Relaxed structures: HfS2

In HfS2, a fraction x of the Hf atoms was replaced by Sn. Every composition used one cell of 12 atoms with 4 of these sites, and the atoms and the lattice relaxed.

Hf3SnS8 (P-3m1), relaxed in r2SCAN+D3(BJ):
{"group": "P-3m1", "cell": {"a": 7.292, "c": 5.908}, "sites": [["Hf", "3e", 0, 0.5, 0], ["S", "2d", "1/3", "2/3", 0.2422], ["S", "6i", 0.1678, 0.3356, 0.7549], ["Sn", "1a", 0, 0, 0]]}

Hf3SnS8 (P-3m1), relaxed in rVV10:
{"group": "P-3m1", "cell": {"a": 7.4, "c": 5.84}, "sites": [["Hf", "3e", 0, 0.5, 0], ["S", "2d", "1/3", "2/3", 0.2478], ["S", "6i", 0.1696, 0.3392, 0.7489], ["Sn", "1a", 0, 0, 0]]}

HfSnS4 (P2/m), relaxed in r2SCAN+D3(BJ):
{"group": "P2/m", "cell": {"a": 5.927, "b": 3.635, "c": 6.375, "beta": 91.25}, "sites": [["Hf", "1a", 0, 0, 0], ["S", "2m", 0.2444, 0, 0.6689], ["S", "2n", 0.2453, 0.5, 0.1647], ["Sn", "1f", 0, 0.5, 0.5]]}

HfSnS4 (P2/m), relaxed in r2SCAN+D3(BJ)-ATM:
{"group": "P2/m", "cell": {"a": 5.972, "b": 3.638, "c": 6.382, "beta": 91.24}, "sites": [["Hf", "1a", 0, 0, 0], ["S", "2m", 0.2425, 0, 0.6688], ["S", "2n", 0.2433, 0.5, 0.1647], ["Sn", "1f", 0, 0.5, 0.5]]}

HfSn3S8 (P-3m1), relaxed in r2SCAN+D3(BJ):
{"group": "P-3m1", "cell": {"a": 7.317, "c": 5.948}, "sites": [["Hf", "1a", 0, 0, 0], ["S", "2d", "1/3", "2/3", 0.243], ["S", "6i", 0.166, 0.3319, 0.7538], ["Sn", "3e", 0, 0.5, 0]]}

HfSn3S8 (P-3m1), relaxed in rVV10:
{"group": "P-3m1", "cell": {"a": 7.461, "c": 5.853}, "sites": [["Hf", "1a", 0, 0, 0], ["S", "2d", "1/3", "2/3", 0.2522], ["S", "6i", 0.1646, 0.3292, 0.7457], ["Sn", "3e", 0, 0.5, 0]]}
